Relaxed structures: HfZrSSe3

One point defect at a time was put into HfZrSSe3: S vacancy (next to 3 Zr); O interstitial. The perfect cell has 48 atoms. Its lattice was held, and the atoms relaxed.

HfZrSSe3 (P3m1), relaxed in r2SCAN+D3(BJ):
{"group": "P3m1", "cell": {"a": 3.739, "c": 24.428}, "sites": [["Hf", "1a", 0, 0, 0.252], ["Hf", "1a", 0, 0, 0.4968], ["S", "1c", "2/3", "1/3", 0.0629], ["S", "1c", "2/3", "1/3", 0.3077], ["Se", "1b", "1/3", "2/3", 0.1871], ["Se", "1b", "1/3", "2/3", 0.4329], ["Se", "1b", "1/3", "2/3", 0.6861], ["Se", "1b", "1/3", "2/3", 0.9403], ["Se", "1c", "2/3", "1/3", 0.5608], ["Se", "1c", "2/3", "1/3", 0.816], ["Zr", "1a", 0, 0, 0.0063], ["Zr", "1a", 0, 0, 0.7511]]}

HfZrSSe3 (P3m1), relaxed in rVV10:
{"group": "P3m1", "cell": {"a": 3.778, "c": 24.409}, "sites": [["Hf", "1c", "2/3", "1/3", 0.2523], ["Hf", "1c", "2/3", "1/3", 0.4965], ["S", "1b", "1/3", "2/3", 0.064], ["S", "1b", "1/3", "2/3", 0.3086], ["Se", "1a", 0, 0, 0.1859], ["Se", "1a", 0, 0, 0.4312], ["Se", "1a", 0, 0, 0.6848], ["Se", "1a", 0, 0, 0.9395], ["Se", "1b", "1/3", "2/3", 0.5618], ["Se", "1b", "1/3", "2/3", 0.8173], ["Zr", "1c", "2/3", "1/3", 0.007], ["Zr", "1c", "2/3", "1/3", 0.7511]]}

A neutral S vacancy (next to 3 Zr) in HfZrSSe3 (P3m1), 48-atom cell, spin-polarized, relaxed in r2SCAN+D3(BJ):
{"group": "P3m1", "cell": {"a": 7.478, "c": 24.428}, "sites": [["Hf", "1c", "2/3", "1/3", 0.5031], ["Hf", "1c", "2/3", "1/3", 0.7496], ["Hf", "3d", 0.1667, 0.3333, 0.5032], ["Hf", "3d", 0.1668, 0.3336, 0.7482], ["S", "1a", 0, 0, 0.6926], ["S", "3d", 0.0025, 0.5012, 0.9364], ["S", "3d", 0.5008, 0.0016, 0.693], ["Se", "1a", 0, 0, 0.1835], ["Se", "1a", 0, 0, 0.4393], ["Se", "1b", "1/3", "2/3", 0.062], ["Se", "1b", "1/3", "2/3", 0.3134], ["Se", "1b", "1/3", "2/3", 0.5672], ["Se", "1b", "1/3", "2/3", 0.813], ["Se", "3d", 0.0001, 0.5, 0.4393], ["Se", "3d", 0.3298, 0.1649, 0.0581], ["Se", "3d", 0.3314, 0.1657, 0.8137], ["Se", "3d", 0.3332, 0.1666, 0.3135], ["Se", "3d", 0.3334, 0.1667, 0.5672], ["Se", "3d", 0.5001, 0.0003, 0.1834], ["Zr", "1c", "2/3", "1/3", 0.2486], ["Zr", "1c", "2/3", "1/3", 0.9934], ["Zr", "3d", 0.1666, 0.3332, 0.2485], ["Zr", "3d", 0.1721, 0.3442, 0.9948]]}

A neutral S vacancy (next to 3 Zr) in HfZrSSe3 (P3m1), 48-atom cell, spin-polarized, relaxed in rVV10:
{"group": "P3m1", "cell": {"a": 7.556, "c": 24.409}, "sites": [["Hf", "1c", "2/3", "1/3", 0.5034], ["Hf", "1c", "2/3", "1/3", 0.7499], ["Hf", "3d", 0.1667, 0.3333, 0.5035], ["Hf", "3d", 0.1669, 0.3337, 0.7479], ["S", "1a", 0, 0, 0.6917], ["S", "3d", 0.0023, 0.5012, 0.9352], ["S", "3d", 0.501, 0.002, 0.6923], ["Se", "1a", 0, 0, 0.1821], ["Se", "1a", 0, 0, 0.4382], ["Se", "1b", "1/3", "2/3", 0.0632], ["Se", "1b", "1/3", "2/3", 0.3145], ["Se", "1b", "1/3", "2/3", 0.5689], ["Se", "1b", "1/3", "2/3", 0.8143], ["Se", "3d", 0.0001, 0.5, 0.4382], ["Se", "3d", 0.3288, 0.1644, 0.0586], ["Se", "3d", 0.3308, 0.1654, 0.8152], ["Se", "3d", 0.3332, 0.1666, 0.3147], ["Se", "3d", 0.3334, 0.1667, 0.5688], ["Se", "3d", 0.5002, 0.0004, 0.182], ["Zr", "1c", "2/3", "1/3", 0.2486], ["Zr", "1c", "2/3", "1/3", 0.9928], ["Zr", "3d", 0.1666, 0.3332, 0.2484], ["Zr", "3d", 0.1732, 0.3464, 0.9942]]}

A neutral O interstitial in HfZrSSe3 (P3m1), 48-atom cell, relaxed in r2SCAN+D3(BJ):
49
Lattice="7.478 0 0 -3.739 6.4761 0 0 0 24.4279" pbc="T T T"
Se 0 2.249 1.447
Se -1.87 5.49 1.44
Se 1.87 5.49 1.44
Se 3.739 2.252 1.474
Se 3.739 3.671 3.839
Se 0 4.335 4.472
Se 1.771 0.921 4.599
Se 5.707 0.921 4.599
O 3.739 4.566 5.587
Zr 1.995 3.298 5.932
Zr 5.483 3.298 5.932
Zr 0 6.444 6.184
Zr 0 0.135 6.411
Se 3.739 2.165 7.648
Se 0 2.365 7.655
Se -1.804 5.344 7.776
Se 1.804 5.344 7.776
Se 1.871 1.129 10.77
Se 5.607 1.129 10.77
Se 0 4.363 10.788
Se 3.739 4.359 10.776
Hf 0 0.046 12.324
Hf 3.739 0.047 12.331
Hf -1.869 3.285 12.337
Hf 1.869 3.285 12.337
Se 0 2.201 13.898
Se 3.739 2.204 13.902
Se -1.872 5.447 13.896
Se 1.872 5.447 13.896
S 1.868 1.15 16.934
S 5.61 1.15 16.934
S 0 4.388 16.933
S 3.739 4.389 16.934
Hf 0 0.071 18.289
Hf 3.739 0.072 18.287
Hf -1.87 3.309 18.288
Hf 1.87 3.309 18.288
Se 0 2.231 19.877
Se 3.739 2.23 19.875
Se -1.869 5.469 19.876
Se 1.869 5.469 19.876
S 1.886 1.18 22.893
S 5.592 1.18 22.893
S 0 4.418 22.875
S 3.739 4.399 22.885
Zr 0 0.092 24.26
Zr 3.739 0.062 24.261
Zr -1.856 3.337 24.256
Zr 1.856 3.337 24.256

A neutral O interstitial in HfZrSSe3 (P3m1), 48-atom cell, relaxed in rVV10:
49
Lattice="7.5556 0 0 -3.7778 6.5434 0 0 0 24.4089" pbc="T T T"
Se 0 2.277 1.455
Se 3.778 2.28 1.475
Se -1.887 5.548 1.45
Se 1.887 5.548 1.45
Se 3.778 3.687 3.79
Se 0 4.38 4.457
Se 1.79 0.936 4.57
Se 5.765 0.936 4.57
O 3.778 4.618 5.634
Zr 2.025 3.342 5.942
Zr 5.531 3.342 5.942
Zr 0 6.511 6.193
Zr 0 0.143 6.401
Se 3.778 2.182 7.694
Se 0 2.383 7.697
Se -1.818 5.412 7.82
Se 1.818 5.412 7.82
Se 1.891 1.139 10.738
Se 5.665 1.139 10.738
Se 3.778 4.4 10.743
Se 0 4.407 10.759
Hf 0 0.044 12.323
Hf 3.778 0.045 12.332
Hf -1.889 3.317 12.34
Hf 1.889 3.317 12.34
Se 0 2.22 13.93
Se 3.778 2.225 13.936
Se -1.892 5.502 13.929
Se 1.892 5.502 13.929
S 1.887 1.161 16.894
S 5.668 1.161 16.894
S 0 4.433 16.893
S 3.778 4.434 16.894
Hf 0 0.071 18.263
Hf 3.778 0.071 18.261
Hf -1.889 3.342 18.262
Hf 1.889 3.342 18.262
Se 0 2.253 19.886
Se 3.778 2.252 19.883
Se -1.888 5.525 19.885
Se 1.888 5.525 19.885
S 1.905 1.193 22.84
S 5.65 1.193 22.84
S 3.778 4.449 22.828
S 0 4.468 22.8
Zr 3.778 0.044 24.212
Zr 0 0.095 24.221
Zr -1.872 3.374 24.203
Zr 1.872 3.374 24.203
